Relaxed structures: Nd2AlNO3

In Nd2AlNO3, every Al atom was replaced by Sc, Ga or In. Each began in the structure of Nd2AlNO3, and the atoms and the lattice relaxed within its symmetry.

Nd2AlNO3 (I4mm), spin-polarized, relaxed in PBEsol (VASP):
{"group": "I4mm", "cell": {"a": 3.676, "c": 12.296}, "sites": [["Al", "2a", 0, 0, 0.3543], ["N", "2a", 0, 0, 0.1891], ["Nd", "2a", 0, 0, 0.0046], ["Nd", "2a", 0, 0, 0.7144], ["O", "2a", 0, 0, 0.5266], ["O", "4b", 0, 0.5, 0.364]]}
